Relaxed structures: MgCd2ZnTe4

One point defect at a time was put into MgCd2ZnTe4: Mg vacancy; Mg-on-Zn antisite; Cd-on-Zn antisite. The perfect cell has 32 atoms. Its lattice was held, and the atoms relaxed.

A neutral Mg vacancy in MgCd2ZnTe4 (I-4), 32-atom cell, spin-polarized, relaxed in PBE (Quantum ESPRESSO):
{"group": "I-4", "cell": {"a": 9.172, "c": 25.932}, "sites": [["Cd", "4e", 0, 0, 0.2513], ["Cd", "4f", 0, 0.5, 0.5034], ["Cd", "8g", 0.2421, 0.2479, 0.8777], ["Mg", "2b", 0, 0, 0.5], ["Mg", "2c", 0, 0.5, 0.25], ["Mg", "2d", 0, 0.5, 0.75], ["Te", "8g", 0.0114, 0.2548, 0.6841], ["Te", "8g", 0.0115, 0.751, 0.436], ["Te", "8g", 0.0125, 0.7695, 0.9404], ["Te", "8g", 0.0126, 0.2521, 0.1855], ["Zn", "8g", 0.2423, 0.751, 0.8776]]}

A neutral Mg-on-Zn antisite in MgCd2ZnTe4 (I-4), 32-atom cell, relaxed in PBE (Quantum ESPRESSO):
{"group": "I-4", "cell": {"a": 9.172, "c": 25.932}, "sites": [["Cd", "4e", 0, 0, 0.2501], ["Cd", "4f", 0, 0.5, 0.502], ["Cd", "8g", 0.2472, 0.2523, 0.1241], ["Mg", "2d", 0, 0.5, 0.75], ["Mg", "8g", 0.2473, 0.2523, 0.3759], ["Te", "8g", 0.0034, 0.2403, 0.4407], ["Te", "8g", 0.0036, 0.7379, 0.1894], ["Te", "8g", 0.0036, 0.7456, 0.6864], ["Te", "8g", 0.0036, 0.2363, 0.9387], ["Zn", "2a", 0, 0, 0], ["Zn", "2b", 0, 0, 0.5], ["Zn", "2c", 0, 0.5, 0.25]]}

A neutral Cd-on-Zn antisite in MgCd2ZnTe4 (I-4), 32-atom cell, relaxed in PBE (Quantum ESPRESSO):
{"group": "I-4", "cell": {"a": 9.172, "c": 25.932}, "sites": [["Cd", "2d", 0, 0.5, 0.75], ["Cd", "4e", 0, 0, 0.2498], ["Cd", "4f", 0, 0.5, 0.5026], ["Cd", "8g", 0.2461, 0.2532, 0.1237], ["Mg", "8g", 0.2465, 0.7472, 0.1238], ["Te", "8g", 0.0033, 0.2358, 0.9386], ["Te", "8g", 0.0035, 0.7494, 0.6852], ["Te", "8g", 0.0036, 0.7379, 0.1895], ["Te", "8g", 0.0038, 0.2409, 0.4411], ["Zn", "2a", 0, 0, 0], ["Zn", "2b", 0, 0, 0.5], ["Zn", "2c", 0, 0.5, 0.25]]}
